Relaxed structures: Mg3ZnGa2P2N8

In Mg3ZnGa2P2N8, every Ga atom was replaced by Al or In. Each began in the structure of Mg3ZnGa2P2N8, and the atoms and the lattice relaxed within its symmetry.

Mg3ZnAl2P2N8 (P1), relaxed in PBEsol:
16
Lattice="6.0715 -0.008 -0.0025 -0.0073 5.5827 0.0012 -0.002 0.0011 5.0398" pbc="T T T"
Al 3.019 1.973 0.029
Zn 1.498 4.627 0.029
P 6.067 1.868 0.051
N 0.003 1.968 1.69
N 3.033 2.186 1.906
N 1.647 4.515 2.06
N 4.428 4.513 2.094
Mg 1.527 0.937 2.516
Mg 4.54 0.951 2.514
Al 0.008 3.615 2.542
P 3.031 3.7 2.557
N 3 3.629 4.207
N 0.012 3.393 4.421
N 1.38 1.035 4.61
N 4.669 1.074 4.606
Mg 4.563 4.631 5.031

Mg3ZnAl2P2N8 (P1), relaxed in r2SCAN:
16
Lattice="6.0696 -0.0068 -0.002 -0.0062 5.5778 0.0004 -0.0017 0.0004 5.032" pbc="T T T"
Al 3.022 1.973 0.03
Zn 1.499 4.624 0.026
P 6.065 1.869 0.051
N 0.002 1.967 1.686
N 3.033 2.186 1.902
N 1.647 4.508 2.067
N 4.425 4.507 2.091
Mg 1.527 0.938 2.509
Mg 4.54 0.951 2.507
Al 0.007 3.609 2.539
P 3.031 3.695 2.555
N 3.006 3.62 4.199
N 0.007 3.386 4.413
N 1.382 1.044 4.602
N 4.67 1.074 4.601
Mg 4.562 4.626 5.02

Mg3ZnIn2P2N8 (P1), relaxed in PBEsol:
16
Lattice="6.3999 -0.0037 -0.0054 -0.0035 5.6324 0.0045 -0.0045 0.004 5.2346" pbc="T T T"
In 3.181 1.987 0.026
Zn 1.584 4.675 0.031
Mg 4.823 4.683 0.011
P -0.001 1.819 0.058
N 0.001 1.755 1.705
N 1.862 4.616 2.049
N 4.538 4.611 2.079
N 3.194 2.21 2.19
Mg 1.614 0.937 2.634
Mg 4.78 0.954 2.631
In 0.011 3.66 2.643
P 3.193 3.807 2.653
N 3.169 3.902 4.311
N 1.328 0.991 4.702
N 5.051 1.035 4.695
N 0.012 3.423 4.8

Mg3ZnIn2P2N8 (P1), relaxed in r2SCAN:
16
Lattice="6.4141 -0.0029 -0.0047 -0.0028 5.6292 0.0034 -0.0039 0.0029 5.2308" pbc="T T T"
In 3.19 1.985 0.023
Zn 1.588 4.674 0.029
Mg 4.833 4.682 0.01
P 6.412 1.812 0.053
N 0.001 1.745 1.7
N 1.871 4.611 2.056
N 4.544 4.606 2.077
N 3.202 2.212 2.193
Mg 1.618 0.938 2.63
Mg 4.791 0.953 2.628
In 0.01 3.656 2.637
P 3.203 3.808 2.653
N 3.184 3.903 4.306
N 1.328 1 4.695
N 5.068 1.033 4.691
N 0.006 3.416 4.801

Mg3ZnIn2P2N8 (P1), held on the lattice of Mg3ZnGa2P2N8, relaxed in HSE06:
16
Lattice="6.115 -0.0035 -0.0024 -0.0033 5.5965 0.0012 -0.002 0.001 5.0805" pbc="T T T"
P 6.111 1.791 0.049
In 3.045 2.004 0.023
Zn 1.5 4.673 0.026
Mg 4.625 4.675 0.007
N 0 1.73 1.664
N 1.76 4.602 1.996
N 4.359 4.597 2.007
N 3.053 2.219 2.135
Mg 4.555 0.923 2.55
Mg 1.554 0.914 2.553
In 0.007 3.602 2.563
P 3.056 3.795 2.576
N 3.042 3.88 4.197
N 4.805 1.003 4.549
N 1.292 0.978 4.552
N 0.001 3.37 4.666

Mg3ZnIn2P2N8 (P1), held on the lattice of Mg3ZnGa2P2N8, relaxed in PBEsol:
16
Lattice="6.1123 -0.0038 -0.0035 -0.0034 5.603 0.0022 -0.0029 0.002 5.0892" pbc="T T T"
P 6.109 1.794 0.05
In 3.039 2.005 0.027
Zn 1.498 4.676 0.028
Mg 4.625 4.68 0.006
N 0.001 1.738 1.673
N 1.759 4.613 1.984
N 4.359 4.607 2.007
N 3.05 2.215 2.141
Mg 1.553 0.911 2.56
Mg 4.552 0.925 2.554
In 0.01 3.613 2.572
P 3.053 3.798 2.578
N 3.031 3.889 4.208
N 1.29 0.963 4.56
N 4.799 1.004 4.552
N 0.009 3.382 4.676

Mg3ZnIn2P2N8 (P1), held on the lattice of Mg3ZnGa2P2N8, relaxed in r2SCAN:
16
Lattice="6.1177 -0.0032 -0.0027 -0.0029 5.5977 0.0015 -0.0023 0.0013 5.0836" pbc="T T T"
In 3.044 2.004 0.024
Zn 1.499 4.674 0.026
Mg 4.628 4.677 0.006
P 6.113 1.788 0.05
N 0.001 1.726 1.667
N 1.764 4.608 1.989
N 4.36 4.601 2.004
N 3.054 2.217 2.144
Mg 1.556 0.912 2.555
Mg 4.556 0.923 2.551
In 0.01 3.606 2.565
P 3.058 3.798 2.577
N 3.04 3.889 4.201
N 4.808 1.002 4.547
N 1.289 0.971 4.551
N 0.003 3.373 4.676
